Crystal record: CoZnTe2 (P-4m2)

CoZnTe2 was derived from MnZnTe2 (P-4m2) by replacing Mn by Co.

The DFT code relaxed the cell in PBEsol, with the DFT code's soft PAW datasets, plane waves to 420 eV, Gaussian smearing of 0.1 eV. That geometry also served for the hybrid HSE06 and r2SCAN. A copy was also relaxed with the machine-learned potential MACE-MPA-0.

Computing times, on virtual CPUs of a shared Intel Xeon (Granite Rapids) server
Method | k-points | One run
PBEsol | 7×7×7 | 3.3 min on 4 CPUs
r2SCAN | 7×7×7 | 3.3 min on 4 CPUs
HSE06 | 4×4×4 | 3.9 min on 8 CPUs
MACE-MPA-0 | n/a | under 1 s on 1 CPU
One run is the wall time to compute the 8-atom cell from scratch, at fixed geometry with those k-points, plus any analysis of its bands, orbitals and charges, which differs between methods.

The HSE06 k-mesh misses a band edge, which was reached by a step of 0.17 eV along the PBEsol bands. Spin-orbit coupling is left out of the properties listed below, though the crystal holds Te. Bulk CoZnTe2 was computed with one antiparallel order, which can lower its symmetry. At its relaxed geometry under PBEsol, the parallel order ends about 150 meV per magnetic atom higher, and no other order was tried.

The crystal is tetragonal (P-4m2). Its 8-atom cell in POSCAR format:
CoZnTe2
1.0
-4.1604 -4.1604 0
-4.1604 4.1604 0
-4.1604 0 -5.8818
Co Zn Te
2 2 4
Direct
0 0 0
0.5 0.5 0
0.75 0.25 0.5
0.25 0.75 0.5
0.8657 0.3657 0.7686
0.1343 0.1343 0.2314
0.3657 0.8657 0.7686
0.6343 0.6343 0.2314

Zn has 4 Te at 2.61 Å; Co has 4 Te at 2.49 Å.

Property | Method and value
Band gap (eV) | PBEsol gives 0.03, HSE06 gives 2.14, r2SCAN gives 0.86
Formation energy (eV/atom) | PBEsol gives −0.037, MACE-MPA-0 gives −0.122
Volume per atom (Å³) | PBEsol gives 25.45, MACE-MPA-0 gives 27.02
Bulk modulus (GPa) | MACE-MPA-0 gives 42

At 0 K, MACE-MPA-0 finds no imaginary vibration in a supercell of 64 atoms.